Relaxed structures: UPtIn

Films of UPtIn with (10-10) faces were cut to different thicknesses. Each has the bulk's composition, and bare surfaces. Indices refer to the conventional cell of the ordered crystal (P-62m). The in-plane lattice was held at the bulk's, and all atoms relaxed.

The (10-10) surface of UPtIn (P-62m), 6.3 Å film, spin-polarized, relaxed in PBEsol:
9
Lattice="4.1282 0 0 0 7.2592 0 0 0 18.2649" pbc="T T F"
U 2.064 1.905 6.745
In 0 4.541 7.206
Pt 0 0.034 7.254
In 0 2.021 9.132
Pt 2.064 3.797 9.132
U 2.064 6.629 9.132
Pt 0 0.034 11.011
In 0 4.541 11.059
U 2.064 1.905 11.52

The (10-10) surface of UPtIn (P-62m), 12.6 Å film, spin-polarized, relaxed in PBEsol:
18
Lattice="4.1282 0 0 0 7.2592 0 0 0 24.5516" pbc="T T F"
U 2.064 1.89 6.805
In 0 4.508 7.142
Pt 0 0.021 7.288
Pt 2.064 3.711 9.044
U 2.064 6.65 9.145
In 0 1.911 9.27
In 0 4.556 10.641
Pt 0 0.01 11.261
U 2.064 2.148 11.821
U 2.064 5.778 12.73
Pt 0 3.64 13.291
In 0 0.927 13.911
In 0 5.541 15.282
U 2.064 3.021 15.406
Pt 2.064 0.082 15.507
Pt 0 3.651 17.263
In 0 0.878 17.409
U 2.064 5.519 17.747

The (10-10) surface of UPtIn (P-62m), 18.9 Å film, spin-polarized, relaxed in PBEsol:
27
Lattice="4.1282 0 0 0 7.2592 0 0 0 30.8382" pbc="T T F"
U 2.064 1.881 6.808
In 0 4.501 7.15
Pt 0 0.013 7.292
Pt 2.064 3.705 9.05
U 2.064 6.643 9.152
In 0 1.901 9.271
In 0 4.546 10.654
Pt 0 7.252 11.258
U 2.064 2.153 11.807
U 2.064 5.748 12.769
Pt 0 3.652 13.324
In 0 0.919 13.864
Pt 2.064 0.011 15.419
U 2.064 3.06 15.419
In 0 5.474 15.419
In 0 0.919 16.974
Pt 0 3.652 17.514
U 2.064 5.748 18.069
U 2.064 2.153 19.031
Pt 0 7.252 19.58
In 0 4.546 20.184
In 0 1.901 21.567
U 2.064 6.643 21.686
Pt 2.064 3.705 21.788
Pt 0 0.013 23.547
In 0 4.501 23.688
U 2.064 1.881 24.031
